Relaxed structures: Mg4Zn3O7

In Mg4Zn3O7, every Zn atom was replaced by Cd or Hg. Each began in the structure of Mg4Zn3O7, and the atoms and the lattice relaxed within its symmetry.

Mg4Zn3O7 (I4/mmm), relaxed in PBEsol (VASP):
{"group": "I4/mmm", "cell": {"a": 2.997, "c": 29.695}, "sites": [["Mg", "4e", 0, 0, 0.1435], ["Mg", "4e", 0, 0, 0.2852], ["O", "2b", 0, 0, 0.5], ["O", "4e", 0, 0, 0.0726], ["O", "4e", 0, 0, 0.2146], ["O", "4e", 0, 0, 0.3556], ["Zn", "2a", 0, 0, 0], ["Zn", "4e", 0, 0, 0.4278]]}

Mg4Cd3O7 (I4/mmm), relaxed in PBEsol (VASP):
{"group": "I4/mmm", "cell": {"a": 3.169, "c": 31.214}, "sites": [["Cd", "2a", 0, 0, 0], ["Cd", "4e", 0, 0, 0.4214], ["Mg", "4e", 0, 0, 0.1514], ["Mg", "4e", 0, 0, 0.2824], ["O", "2b", 0, 0, 0.5], ["O", "4e", 0, 0, 0.0817], ["O", "4e", 0, 0, 0.2172], ["O", "4e", 0, 0, 0.3473]]}

Mg4Hg3O7 (I4/mmm), unstable to distortion according to a learned potential, relaxed in PBEsol (VASP):
{"group": "I4/mmm", "cell": {"a": 3.19, "c": 32.858}, "sites": [["Hg", "2a", 0, 0, 0], ["Hg", "4e", 0, 0, 0.4167], ["Mg", "4e", 0, 0, 0.1567], ["Mg", "4e", 0, 0, 0.2807], ["O", "2b", 0, 0, 0.5], ["O", "4e", 0, 0, 0.0906], ["O", "4e", 0, 0, 0.219], ["O", "4e", 0, 0, 0.3423]]}

Mg4Cd3O7 (I4/mmm), held on the lattice of Mg4Zn3O7, relaxed in r2SCAN (VASP):
{"group": "I4/mmm", "cell": {"a": 2.99, "c": 29.693}, "sites": [["Cd", "2a", 0, 0, 0], ["Cd", "4e", 0, 0, 0.4224], ["Mg", "4e", 0, 0, 0.151], ["Mg", "4e", 0, 0, 0.2825], ["O", "2b", 0, 0, 0.5], ["O", "4e", 0, 0, 0.0819], ["O", "4e", 0, 0, 0.217], ["O", "4e", 0, 0, 0.3477]]}

Mg4Cd3O7 (I4/mmm), held on the lattice of Mg4Zn3O7, relaxed in PBEsol (VASP):
{"group": "I4/mmm", "cell": {"a": 2.997, "c": 29.695}, "sites": [["Cd", "2a", 0, 0, 0], ["Cd", "4e", 0, 0, 0.4227], ["Mg", "4e", 0, 0, 0.1506], ["Mg", "4e", 0, 0, 0.2826], ["O", "2b", 0, 0, 0.5], ["O", "4e", 0, 0, 0.0814], ["O", "4e", 0, 0, 0.2169], ["O", "4e", 0, 0, 0.348]]}
